Relaxed structures: La2FeAlO6

In La2FeAlO6, every La atom was replaced by Sc, Ce or Bi. Each began in the structure of La2FeAlO6, and the atoms and the lattice relaxed within its symmetry.

La2FeAlO6 (P4/mmm), spin-polarized, unstable to distortion according to a learned potential, relaxed in PBE (GPAW):
{"group": "P4/mmm", "cell": {"a": 3.828, "c": 7.727}, "sites": [["Al", "1b", 0, 0, 0.5], ["Fe", "1a", 0, 0, 0], ["La", "2h", 0.5, 0.5, 0.2498], ["O", "2e", 0, 0.5, 0.5], ["O", "2f", 0, 0.5, 0], ["O", "2g", 0, 0, 0.2543]]}
